K2ClF (P4/mmm)

This crystal was modelled from LiF (Fm-3m) by replacing 50% of the F by Cl in an ordered pattern, then replacing Li by K.

How was it computed?
Structure relaxed by PBE in the program VASP. Also run on that structure: the hybrid r2SCANh (VASP). Relaxed separately: the machine-learned potential PET-MAD-S 1.6.

Computing times, on virtual CPUs of a shared server
Method | k-points | One run
PBE (VASP) | 7×7×5 | not given
r2SCAN (GPAW) | 7×7×5 | 99 s on 2 CPUs
r2SCANh (VASP) | 4×4×3 | not given
PET-MAD-S 1.6 | n/a | under 1 s on 1 CPU
One run is the wall time to compute the 4-atom cell from scratch, at fixed geometry with those k-points, plus any analysis of its bands, orbitals and charges, which differs between methods.

A machine-learned potential finds that this structure, once disturbed, distorts and gains at least 17 meV per atom.

Where are the atoms?
data_K2ClF
_symmetry_space_group_name_H-M 'P4/mmm'
_symmetry_Int_Tables_number 123
_cell_length_a 4.257
_cell_length_b 4.257
_cell_length_c 6.017
_cell_angle_alpha 90
_cell_angle_beta 90
_cell_angle_gamma 90
loop_
_atom_site_label
_atom_site_fract_x
_atom_site_fract_y
_atom_site_fract_z
K1 0 0 0
K2 0.5 0.5 0.5
Cl1 0 0 0.5
F1 0.5 0.5 0

What is known of its stability?
At 0 K, PBE finds it unstable, with imaginary vibration at the zone centre (down to 74i cm⁻¹).

What does the calculation predict?
Property | PBE | r2SCANh | PET-MAD-S 1.6
Band gap (eV) | 4.96 | 6.54 | n/a
Formation energy (eV/atom) | −2.257 | n/a | −2.501
Volume per atom (Å³) | 27.26 | n/a | 26.08
Bulk modulus (GPa) | 20 | n/a | 24
Harmonic-mean electron mass (m_e) | 0.514 | n/a | n/a

In PBE the gap is direct; the valence edge is mainly F p; the conduction edge is mainly K s and Cl s. LDA in the program GPAW disagrees on the volume per atom, giving 23.58 Å³. Local-orbital LDA in the program SIESTA disagrees on the volume per atom, giving 23.80 Å³.